Relaxed structures: Ag2SnSbTe4

In Ag2SnSbTe4, one Sb atom in 4 was replaced by Mn, Pb or Bi. All runs used one cell of 32 atoms, in which the atoms and the lattice relaxed.

Mn substituting for Sb in Ag2SnSbTe4 (P2/m), 1 in 4, spin-polarized, relaxed in r2SCAN:
{"group": "C2/m", "cell": {"a": 17.086, "b": 8.547, "c": 12.091, "beta": 90.34}, "sites": [["Ag", "2c", 0, 0, 0.5], ["Ag", "2d", 0, 0.5, 0.5], ["Ag", "4i", 0.2444, 0.5, 0.0006], ["Ag", "8j", 0.1252, 0.2486, 0.2501], ["Mn", "2a", 0, 0, 0], ["Sb", "2b", 0, 0.5, 0], ["Sb", "4i", 0.2493, 0.5, 0.5012], ["Sn", "8j", 0.1242, 0.2471, 0.7529], ["Te", "4i", 0.0035, 0, 0.2444], ["Te", "4i", 0.0035, 0.5, 0.2536], ["Te", "4i", 0.2458, 0.5, 0.2469], ["Te", "4i", 0.2472, 0, 0.245], ["Te", "8j", 0.1212, 0.2497, 0.4962], ["Te", "8j", 0.1241, 0.2401, 0.0034]]}

Mn substituting for Sb in Ag2SnSbTe4 (P2/m), 1 in 4, spin-polarized, relaxed in PBEsol:
{"group": "C2/m", "cell": {"a": 16.739, "b": 8.428, "c": 11.937, "beta": 90.85}, "sites": [["Ag", "2c", 0, 0, 0.5], ["Ag", "2d", 0, 0.5, 0.5], ["Ag", "4i", 0.2423, 0.5, 0.0002], ["Ag", "8j", 0.1256, 0.2486, 0.2508], ["Mn", "2a", 0, 0, 0], ["Sb", "2b", 0, 0.5, 0], ["Sb", "4i", 0.2492, 0.5, 0.5006], ["Sn", "8j", 0.1241, 0.2474, 0.752], ["Te", "4i", 0.0064, 0.5, 0.2562], ["Te", "4i", 0.0067, 0, 0.2351], ["Te", "4i", 0.2425, 0.5, 0.2437], ["Te", "4i", 0.2457, 0, 0.2419], ["Te", "8j", 0.1183, 0.2464, 0.4944], ["Te", "8j", 0.1238, 0.2335, 0.0052]]}

Pb substituting for Sb in Ag2SnSbTe4 (P2/m), 1 in 4, relaxed in r2SCAN:
{"group": "C2/m", "cell": {"a": 17.177, "b": 8.628, "c": 12.156, "beta": 90.56}, "sites": [["Ag", "2c", 0, 0, 0.5], ["Ag", "2d", 0, 0.5, 0.5], ["Ag", "4i", 0.2476, 0, 0.0001], ["Ag", "8j", 0.1243, 0.2497, 0.2492], ["Pb", "2a", 0, 0, 0], ["Sb", "2b", 0, 0.5, 0], ["Sb", "4i", 0.2497, 0.5, 0.5002], ["Sn", "8j", 0.1255, 0.2505, 0.7507], ["Te", "4i", 0.0022, 0, 0.2634], ["Te", "4i", 0.0037, 0.5, 0.2525], ["Te", "4i", 0.2448, 0, 0.2479], ["Te", "4i", 0.247, 0.5, 0.2473], ["Te", "8j", 0.1224, 0.2557, 0.4957], ["Te", "8j", 0.1318, 0.2573, 0.0035]]}

Pb substituting for Sb in Ag2SnSbTe4 (P2/m), 1 in 4, relaxed in PBEsol:
{"group": "C2/m", "cell": {"a": 16.84, "b": 8.529, "c": 11.983, "beta": 91.11}, "sites": [["Ag", "2c", 0, 0, 0.5], ["Ag", "2d", 0, 0.5, 0.5], ["Ag", "4i", 0.2476, 0, 0], ["Ag", "8j", 0.1243, 0.2498, 0.2496], ["Pb", "2a", 0, 0, 0], ["Sb", "2b", 0, 0.5, 0], ["Sb", "4i", 0.2497, 0, 0.4997], ["Sn", "8j", 0.1255, 0.2504, 0.7507], ["Te", "4i", 0.0049, 0, 0.264], ["Te", "4i", 0.0057, 0.5, 0.2549], ["Te", "4i", 0.2428, 0, 0.2453], ["Te", "4i", 0.2445, 0.5, 0.2455], ["Te", "8j", 0.1202, 0.2544, 0.4939], ["Te", "8j", 0.1336, 0.2568, 0.0061]]}

Bi substituting for Sb in Ag2SnSbTe4 (P2/m), 1 in 4, relaxed in r2SCAN:
{"group": "C2/m", "cell": {"a": 17.155, "b": 8.631, "c": 12.194, "beta": 90.58}, "sites": [["Ag", "2c", 0, 0, 0.5], ["Ag", "2d", 0, 0.5, 0.5], ["Ag", "4i", 0.2483, 0, 0.9998], ["Ag", "8j", 0.1249, 0.2507, 0.2499], ["Bi", "2a", 0, 0, 0], ["Sb", "2b", 0, 0.5, 0], ["Sb", "4i", 0.2498, 0, 0.4996], ["Sn", "8j", 0.1254, 0.2506, 0.7493], ["Te", "4i", 0.0039, 0, 0.2578], ["Te", "4i", 0.0041, 0.5, 0.2532], ["Te", "4i", 0.2452, 0, 0.247], ["Te", "4i", 0.2462, 0.5, 0.2471], ["Te", "8j", 0.1219, 0.252, 0.4958], ["Te", "8j", 0.1301, 0.254, 0.0036]]}

Bi substituting for Sb in Ag2SnSbTe4 (P2/m), 1 in 4, relaxed in PBEsol:
{"group": "C2/m", "cell": {"a": 16.808, "b": 8.545, "c": 12.007, "beta": 91.18}, "sites": [["Ag", "2c", 0, 0, 0.5], ["Ag", "2d", 0, 0.5, 0.5], ["Ag", "4i", 0.2483, 0, 0.0002], ["Ag", "8j", 0.125, 0.2506, 0.25], ["Bi", "2a", 0, 0, 0], ["Sb", "2b", 0, 0.5, 0], ["Sb", "4i", 0.2497, 0, 0.4999], ["Sn", "8j", 0.1253, 0.2506, 0.7495], ["Te", "4i", 0.0063, 0.5, 0.2556], ["Te", "4i", 0.0064, 0, 0.2601], ["Te", "4i", 0.2432, 0, 0.2448], ["Te", "4i", 0.2441, 0.5, 0.2446], ["Te", "8j", 0.1197, 0.2515, 0.4938], ["Te", "8j", 0.1324, 0.2541, 0.006]]}
